Relaxed structures: YRh4NiGa2

One point defect at a time was put into YRh4NiGa2: Rh-on-Ni antisite; Y-on-Ga antisite (8-fold site); Rh vacancy. The perfect cell has 32 atoms. Its lattice was held, and the atoms relaxed.

YRh4NiGa2 (P4/mmm), spin-polarized, relaxed in r2SCAN:
{"group": "P4/mmm", "cell": {"a": 4.315, "c": 6.3}, "sites": [["Ga", "1b", 0, 0, 0.5], ["Ga", "1c", 0.5, 0.5, 0], ["Ni", "1d", 0.5, 0.5, 0.5], ["Rh", "4i", 0, 0.5, 0.2763], ["Y", "1a", 0, 0, 0]]}

YRh4NiGa2 (P4/mmm), spin-polarized, relaxed in PBEsol:
{"group": "P4/mmm", "cell": {"a": 4.301, "c": 6.228}, "sites": [["Ga", "1b", 0, 0, 0.5], ["Ga", "1c", 0.5, 0.5, 0], ["Ni", "1d", 0.5, 0.5, 0.5], ["Rh", "4i", 0, 0.5, 0.2765], ["Y", "1a", 0, 0, 0]]}

A neutral Rh-on-Ni antisite in YRh4NiGa2 (P4/mmm), 32-atom cell, spin-polarized, relaxed in r2SCAN:
{"group": "I4/mmm", "cell": {"a": 8.63, "c": 12.6}, "sites": [["Ga", "4d", 0, 0.5, 0.25], ["Ga", "4e", 0, 0, 0.2521], ["Ga", "8h", 0.2496, 0.2496, 0.5], ["Ni", "2a", 0, 0, 0], ["Ni", "4c", 0, 0.5, 0], ["Rh", "2b", 0, 0, 0.5], ["Rh", "16n", 0, 0.2492, 0.1119], ["Rh", "16n", 0, 0.2562, 0.3875], ["Y", "8f", 0.25, 0.25, 0.25]]}

A neutral Rh-on-Ni antisite in YRh4NiGa2 (P4/mmm), 32-atom cell, spin-polarized, relaxed in PBEsol:
{"group": "I4/mmm", "cell": {"a": 8.602, "c": 12.456}, "sites": [["Ga", "4d", 0, 0.5, 0.25], ["Ga", "4e", 0, 0, 0.2519], ["Ga", "8h", 0.2499, 0.2499, 0.5], ["Ni", "2a", 0, 0, 0], ["Ni", "4c", 0, 0.5, 0], ["Rh", "2b", 0, 0, 0.5], ["Rh", "16n", 0, 0.2495, 0.1119], ["Rh", "16n", 0, 0.2562, 0.3876], ["Y", "8f", 0.25, 0.25, 0.25]]}

A neutral Y-on-Ga antisite (8-fold site) in YRh4NiGa2 (P4/mmm), 32-atom cell, spin-polarized, relaxed in r2SCAN:
{"group": "I4/mmm", "cell": {"a": 8.63, "c": 12.6}, "sites": [["Ga", "2b", 0, 0, 0.5], ["Ga", "4c", 0, 0.5, 0], ["Ga", "8f", 0.25, 0.25, 0.25], ["Ni", "8h", 0.249, 0.249, 0], ["Rh", "16n", 0, 0.2506, 0.3896], ["Rh", "16n", 0, 0.2579, 0.1187], ["Y", "2a", 0, 0, 0], ["Y", "4d", 0, 0.5, 0.25], ["Y", "4e", 0, 0, 0.2567]]}

A neutral Y-on-Ga antisite (8-fold site) in YRh4NiGa2 (P4/mmm), 32-atom cell, spin-polarized, relaxed in PBEsol:
{"group": "I4/mmm", "cell": {"a": 8.602, "c": 12.456}, "sites": [["Ga", "2b", 0, 0, 0.5], ["Ga", "4c", 0, 0.5, 0], ["Ga", "8f", 0.25, 0.25, 0.25], ["Ni", "8h", 0.2484, 0.2484, 0], ["Rh", "16n", 0, 0.2506, 0.3896], ["Rh", "16n", 0, 0.2583, 0.1186], ["Y", "2a", 0, 0, 0], ["Y", "4d", 0, 0.5, 0.25], ["Y", "4e", 0, 0, 0.2563]]}

A neutral Rh vacancy in YRh4NiGa2 (P4/mmm), 32-atom cell, spin-polarized, relaxed in r2SCAN:
{"group": "Imm2", "cell": {"a": 8.63, "b": 8.63, "c": 12.6}, "sites": [["Ga", "4c", 0.2438, 0, 0.4992], ["Ga", "4c", 0.2464, 0.5, 0.5028], ["Ga", "4d", 0, 0.2583, 0.7492], ["Ga", "4d", 0, 0.2621, 0.2428], ["Ni", "4d", 0, 0.2412, 0.4931], ["Ni", "4d", 0, 0.2486, 0.0005], ["Rh", "2a", 0, 0, 0.1112], ["Rh", "2a", 0, 0, 0.6094], ["Rh", "2a", 0, 0, 0.889], ["Rh", "2b", 0, 0.5, 0.1105], ["Rh", "2b", 0, 0.5, 0.3873], ["Rh", "2b", 0, 0.5, 0.617], ["Rh", "2b", 0, 0.5, 0.8883], ["Rh", "8e", 0.2468, 0.2474, 0.8891], ["Rh", "8e", 0.2484, 0.2509, 0.613], ["Y", "4c", 0.2342, 0, 0.2579], ["Y", "4c", 0.2442, 0, 0.7499]]}

A neutral Rh vacancy in YRh4NiGa2 (P4/mmm), 32-atom cell, spin-polarized, relaxed in PBEsol:
{"group": "Imm2", "cell": {"a": 8.602, "b": 8.602, "c": 12.456}, "sites": [["Ga", "4c", 0.2421, 0, 0.4985], ["Ga", "4c", 0.247, 0.5, 0.5027], ["Ga", "4d", 0, 0.2576, 0.7495], ["Ga", "4d", 0, 0.2614, 0.2446], ["Ni", "4d", 0, 0.2408, 0.4935], ["Ni", "4d", 0, 0.2487, 0.0006], ["Rh", "2a", 0, 0, 0.1116], ["Rh", "2a", 0, 0, 0.6096], ["Rh", "2a", 0, 0, 0.8889], ["Rh", "2b", 0, 0.5, 0.1089], ["Rh", "2b", 0, 0.5, 0.3876], ["Rh", "2b", 0, 0.5, 0.6161], ["Rh", "2b", 0, 0.5, 0.8882], ["Rh", "8e", 0.2471, 0.247, 0.8895], ["Rh", "8e", 0.248, 0.2511, 0.6125], ["Y", "4c", 0.2348, 0, 0.2576], ["Y", "4c", 0.2453, 0, 0.7494]]}
